Relaxed structures: RbLiSO

In RbLiSO, every Rb atom was replaced by Na or Cs. Each began in the structure of RbLiSO, and the atoms and the lattice relaxed within its symmetry.

RbLiSO (P3m1), unstable to distortion according to a learned potential, relaxed in AM05 (VASP):
{"group": "P3m1", "cell": {"a": 4.589, "c": 10.074}, "sites": [["Li", "1a", 0, 0, 0.1635], ["Li", "1b", "1/3", "2/3", 0.0245], ["O", "1b", "1/3", "2/3", 0.8524], ["O", "1c", "2/3", "1/3", 0.3094], ["Rb", "1a", 0, 0, 0.4922], ["Rb", "1c", "2/3", "1/3", 0.8268], ["S", "1b", "1/3", "2/3", 0.6847], ["S", "1c", "2/3", "1/3", 0.1465]]}

RbLiSO (P3m1), unstable to distortion according to a learned potential, relaxed in r2SCAN (VASP):
{"group": "P3m1", "cell": {"a": 4.583, "c": 10.028}, "sites": [["Li", "1a", 0, 0, 0.1657], ["Li", "1b", "1/3", "2/3", 0.0258], ["O", "1b", "1/3", "2/3", 0.8525], ["O", "1c", "2/3", "1/3", 0.311], ["Rb", "1a", 0, 0, 0.4878], ["Rb", "1c", "2/3", "1/3", 0.8272], ["S", "1b", "1/3", "2/3", 0.6832], ["S", "1c", "2/3", "1/3", 0.1467]]}

NaLiSO (P3m1), unstable to distortion according to a learned potential, relaxed in PBE (Quantum ESPRESSO):
{"group": "P3m1", "cell": {"a": 4.042, "c": 9.62}, "sites": [["Li", "1a", 0, 0, 0.2216], ["Li", "1b", "1/3", "2/3", 0.0233], ["Na", "1a", 0, 0, 0.5116], ["Na", "1c", "2/3", "1/3", 0.7991], ["O", "1b", "1/3", "2/3", 0.8372], ["O", "1c", "2/3", "1/3", 0.3139], ["S", "1b", "1/3", "2/3", 0.6579], ["S", "1c", "2/3", "1/3", 0.1353]]}

NaLiSO (P3m1), unstable to distortion according to a learned potential, relaxed in AM05 (VASP):
{"group": "P3m1", "cell": {"a": 4.026, "c": 9.617}, "sites": [["Li", "1a", 0, 0, 0.2223], ["Li", "1b", "1/3", "2/3", 0.0227], ["Na", "1a", 0, 0, 0.5137], ["Na", "1c", "2/3", "1/3", 0.8003], ["O", "1b", "1/3", "2/3", 0.8366], ["O", "1c", "2/3", "1/3", 0.311], ["S", "1b", "1/3", "2/3", 0.6593], ["S", "1c", "2/3", "1/3", 0.1341]]}

NaLiSO (P3m1), unstable to distortion according to a learned potential, relaxed in r2SCAN (VASP):
{"group": "P3m1", "cell": {"a": 3.985, "c": 9.518}, "sites": [["Li", "1a", 0, 0, 0.2256], ["Li", "1b", "1/3", "2/3", 0.0238], ["Na", "1a", 0, 0, 0.5094], ["Na", "1c", "2/3", "1/3", 0.7996], ["O", "1b", "1/3", "2/3", 0.8365], ["O", "1c", "2/3", "1/3", 0.3142], ["S", "1b", "1/3", "2/3", 0.6567], ["S", "1c", "2/3", "1/3", 0.1343]]}

CsLiSO (P3m1), unstable to distortion according to a learned potential, relaxed in AM05 (VASP):
{"group": "P3m1", "cell": {"a": 4.803, "c": 10.244}, "sites": [["Cs", "1a", 0, 0, 0.4839], ["Cs", "1c", "2/3", "1/3", 0.8343], ["Li", "1a", 0, 0, 0.1502], ["Li", "1b", "1/3", "2/3", 0.0243], ["O", "1b", "1/3", "2/3", 0.8547], ["O", "1c", "2/3", "1/3", 0.3104], ["S", "1b", "1/3", "2/3", 0.6905], ["S", "1c", "2/3", "1/3", 0.1518]]}

CsLiSO (P3m1), unstable to distortion according to a learned potential, relaxed in r2SCAN (VASP):
{"group": "P3m1", "cell": {"a": 4.819, "c": 10.224}, "sites": [["Cs", "1a", 0, 0, 0.4788], ["Cs", "1c", "2/3", "1/3", 0.8333], ["Li", "1a", 0, 0, 0.1531], ["Li", "1b", "1/3", "2/3", 0.0246], ["O", "1b", "1/3", "2/3", 0.8542], ["O", "1c", "2/3", "1/3", 0.3131], ["S", "1b", "1/3", "2/3", 0.6889], ["S", "1c", "2/3", "1/3", 0.1539]]}

CsLiSO (P3m1), held on the lattice of RbLiSO, relaxed in PBE (Quantum ESPRESSO):
{"group": "P3m1", "cell": {"a": 4.628, "c": 10.111}, "sites": [["Cs", "1a", 0, 0, 0.4769], ["Cs", "1c", "2/3", "1/3", 0.837], ["Li", "1a", 0, 0, 0.1553], ["Li", "1b", "1/3", "2/3", 0.0267], ["O", "1b", "1/3", "2/3", 0.854], ["O", "1c", "2/3", "1/3", 0.3129], ["S", "1b", "1/3", "2/3", 0.6862], ["S", "1c", "2/3", "1/3", 0.151]]}

CsLiSO (P3m1), held on the lattice of RbLiSO, relaxed in AM05 (VASP):
{"group": "P3m1", "cell": {"a": 4.588, "c": 10.076}, "sites": [["Cs", "1a", 0, 0, 0.4781], ["Cs", "1c", "2/3", "1/3", 0.8374], ["Li", "1a", 0, 0, 0.1577], ["Li", "1b", "1/3", "2/3", 0.0264], ["O", "1b", "1/3", "2/3", 0.853], ["O", "1c", "2/3", "1/3", 0.3112], ["S", "1b", "1/3", "2/3", 0.6866], ["S", "1c", "2/3", "1/3", 0.1495]]}

CsLiSO (P3m1), held on the lattice of RbLiSO, relaxed in r2SCAN (VASP):
{"group": "P3m1", "cell": {"a": 4.582, "c": 10.029}, "sites": [["Cs", "1a", 0, 0, 0.4733], ["Cs", "1c", "2/3", "1/3", 0.8371], ["Li", "1a", 0, 0, 0.1602], ["Li", "1b", "1/3", "2/3", 0.0273], ["O", "1b", "1/3", "2/3", 0.8524], ["O", "1c", "2/3", "1/3", 0.3138], ["S", "1b", "1/3", "2/3", 0.6845], ["S", "1c", "2/3", "1/3", 0.1513]]}
